Relaxed structures: YTlSeTe

One point defect at a time was put into YTlSeTe: Y vacancy; Tl vacancy; Se interstitial. The perfect cell has 28 atoms. Its lattice was held, and the atoms relaxed.

YTlSeTe (R3m), relaxed in r2SCAN:
{"group": "R3m", "cell": {"a": 4.292, "c": 24.314}, "sites": [["Se", "3a", 0, 0, 0.7701], ["Te", "3a", 0, 0, 0.5736], ["Tl", "3a", 0, 0, 0], ["Y", "3a", 0, 0, 0.163]]}

YTlSeTe (R3m), relaxed in PBEsol:
{"group": "R3m", "cell": {"a": 4.221, "c": 23.794}, "sites": [["Se", "3a", 0, 0, 0.768], ["Te", "3a", 0, 0, 0.5746], ["Tl", "3a", 0, 0, 0.0012], ["Y", "3a", 0, 0, 0.1627]]}

A neutral Y vacancy in YTlSeTe (R3m), 28-atom cell, relaxed in r2SCAN:
{"group": "R3", "cell": {"a": 11.356, "c": 24.314}, "sites": [["Se", "3a", 0, 0, 0.3731], ["Se", "9b", 0.0529, 0.7947, 0.0443], ["Se", "9b", 0.1414, 0.4311, 0.3729], ["Te", "3a", 0, 0, 0.5697], ["Te", "9b", 0.0487, 0.8129, 0.236], ["Te", "9b", 0.1437, 0.4289, 0.5695], ["Tl", "3a", 0, 0, 0.1089], ["Tl", "9b", 0.0446, 0.8043, 0.8098], ["Tl", "9b", 0.1384, 0.4253, 0.1451], ["Y", "9b", 0.0458, 0.8036, 0.6479], ["Y", "9b", 0.1431, 0.4261, 0.9818]]}

A neutral Y vacancy in YTlSeTe (R3m), 28-atom cell, relaxed in PBEsol:
{"group": "R3", "cell": {"a": 11.168, "c": 23.794}, "sites": [["Se", "3a", 0, 0, 0.3757], ["Se", "9b", 0.0514, 0.7975, 0.0451], ["Se", "9b", 0.1427, 0.4321, 0.3744], ["Te", "3a", 0, 0, 0.5678], ["Te", "9b", 0.048, 0.8141, 0.2347], ["Te", "9b", 0.1462, 0.4334, 0.569], ["Tl", "3a", 0, 0, 0.114], ["Tl", "9b", 0.0437, 0.8034, 0.8083], ["Tl", "9b", 0.1362, 0.4248, 0.1444], ["Y", "9b", 0.0465, 0.8038, 0.6472], ["Y", "9b", 0.1428, 0.4262, 0.9823]]}

A neutral Tl vacancy in YTlSeTe (R3m), 28-atom cell, relaxed in r2SCAN:
{"group": "R3", "cell": {"a": 11.356, "c": 24.314}, "sites": [["Se", "3a", 0, 0, 0.2298], ["Se", "9b", 0.0484, 0.8066, 0.8967], ["Se", "9b", 0.1418, 0.4295, 0.2292], ["Te", "3a", 0, 0, 0.4251], ["Te", "9b", 0.0478, 0.8117, 0.0926], ["Te", "9b", 0.1458, 0.4314, 0.4273], ["Tl", "9b", 0.0523, 0.8072, 0.6669], ["Tl", "9b", 0.1386, 0.4205, 0.0005], ["Y", "3a", 0, 0, 0.8419], ["Y", "9b", 0.0443, 0.8063, 0.503], ["Y", "9b", 0.1437, 0.4288, 0.8367]]}

A neutral Tl vacancy in YTlSeTe (R3m), 28-atom cell, relaxed in PBEsol:
{"group": "R3", "cell": {"a": 11.168, "c": 23.794}, "sites": [["Se", "3a", 0, 0, 0.232], ["Se", "9b", 0.048, 0.8061, 0.8988], ["Se", "9b", 0.1419, 0.43, 0.2311], ["Te", "3a", 0, 0, 0.4237], ["Te", "9b", 0.0477, 0.8125, 0.0913], ["Te", "9b", 0.1461, 0.4319, 0.4263], ["Tl", "9b", 0.0509, 0.8073, 0.6655], ["Tl", "9b", 0.1383, 0.4214, 0.9992], ["Y", "3a", 0, 0, 0.8424], ["Y", "9b", 0.044, 0.806, 0.5029], ["Y", "9b", 0.1437, 0.4287, 0.8371]]}

A neutral Se interstitial in YTlSeTe (R3m), 28-atom cell, relaxed in r2SCAN:
29
Lattice="-6.4385 1.2391 8.1048 4.2923 4.9564 8.1048 -2.1462 6.1955 -8.1048" pbc="T T T"
Se -2.149 6.349 -2.599
Tl -4.265 7.397 -0.167
Tl 0.123 7.454 -0.149
Tl -2.203 3.795 0.041
Te 0.109 2.511 2.046
Te -2.004 6.306 2.139
Te -4.176 9.818 2.163
Te 0.115 9.917 2.239
Te -4.319 2.561 2.274
Te -6.315 6.14 2.276
Y -2.059 1.308 3.973
Y 0.097 4.98 3.998
Y -4.03 5.099 4.018
Y -6.409 8.67 4.004
Y -2.023 8.739 4.078
Y 2.25 8.697 4.248
Se 2.167 3.675 5.478
Se -2.013 3.753 5.483
Se -0.034 7.425 5.534
Se -4.203 7.56 5.505
Se -2.051 11.22 5.475
Se -6.104 4.972 5.985
Se 3.444 6.625 5.96
Tl 0.161 5.018 8.03
Tl -2.076 8.738 7.986
Tl -3.858 5.186 8.097
Tl -4.125 12.087 8.134
Te -4.19 7.548 10.33
Y -2.1 6.031 12.071

A neutral Se interstitial in YTlSeTe (R3m), 28-atom cell, relaxed in PBEsol:
29
Lattice="-6.3315 1.2185 7.9315 4.221 4.874 7.9315 -2.1105 6.0925 -7.9315" pbc="T T T"
Se -2.117 6.257 -2.499
Tl -4.202 7.266 -0.185
Tl 0.114 7.337 -0.171
Tl -2.175 3.757 0.01
Te 0.124 2.468 1.956
Te -1.968 6.216 2.076
Te -4.1 9.631 2.107
Te -4.249 2.52 2.169
Te -6.205 6.03 2.211
Te 0.106 9.738 2.175
Y -2.019 1.288 3.867
Y 0.1 4.894 3.91
Y -3.956 4.993 3.935
Y -6.301 8.527 3.927
Y -1.989 8.59 4.022
Y 2.213 8.557 4.167
Se 2.141 3.63 5.41
Se -1.97 3.677 5.409
Se -4.147 7.416 5.44
Se -2.014 11.054 5.39
Se -0.032 7.284 5.472
Se -6.001 4.929 5.887
Se 3.36 6.503 5.86
Tl 0.145 4.92 7.841
Tl -2.054 8.608 7.779
Tl -3.764 5.101 7.915
Tl -4.057 11.857 7.941
Te -4.123 7.441 10.078
Y -2.062 5.941 11.8
